Computed properties of CsMgSbBr6 (P312)

CsMgSbBr6 was derived from CsCaSbBr6 (P312) by replacing Ca by Mg.

Method
Our DFT code relaxed the cell in r2SCAN, with our DFT code's soft PAW datasets, plane waves to 500 eV, Gaussian smearing of 0.02 eV. That geometry also served for the hybrid HSE06 (our DFT code). A copy was also relaxed with PBEsol (VASP).

Computing times, on virtual CPUs of a shared AMD EPYC server
Method | k-points | One run
r2SCAN (our DFT code) | 4×4×3 | 49 s on 1 CPU
PBEsol (VASP) | 4×4×3 | not given
MS-PBEl (VASP) | 4×4×3 | not given
DSH (VASP) | 2×2×2 | not given
HSE06 (our DFT code) | 2×2×2 | 30 s on 1 CPU
One run is the wall time to compute the 9-atom cell from scratch, at fixed geometry with those k-points, plus any analysis of its bands, orbitals and charges, which differs between methods. One run of DSH (VASP) leaves out the run for its permittivity.

Spin-orbit coupling is left out of the properties listed below, though the crystal holds Sb. The formation energy's elemental references include the Br2 molecule.

Properties
Property | r2SCAN | HSE06 | PBEsol
Band gap (eV) | 3.37 | 3.82 | 3.03
Formation energy (eV/atom) | −1.458 | n/a | −1.337
Volume per atom (Å³) | 39.97 | n/a | 38.70
Mean static permittivity | 9.2 | n/a | n/a
Bulk modulus (GPa) | n/a | n/a | 13
Long-wavelength refractive index | 1.79 | n/a | 1.86

In r2SCAN the gap is nearly direct; the valence edge is mainly Br p; the conduction edge is mainly Sb p and Br p. The hybrid DSH in the program VASP disagrees on the band gap, giving 5.09 eV.

Stability
At 0 K, r2SCAN finds no imaginary vibration at the zone centre, though PBEsol finds a vibration that is very soft or unstable.

Structure
data_CsMgSbBr6
_symmetry_space_group_name_H-M 'P312'
_symmetry_Int_Tables_number 149
_cell_length_a 7.103
_cell_length_b 7.103
_cell_length_c 8.233
_cell_angle_alpha 90
_cell_angle_beta 90
_cell_angle_gamma 120
loop_
_atom_site_label
_atom_site_fract_x
_atom_site_fract_y
_atom_site_fract_z
Mg1 0.3333 0.6667 0.5
Br1 0.0143 0.6403 0.3085
Sb1 0.6667 0.3333 0.5
Cs1 0 0 0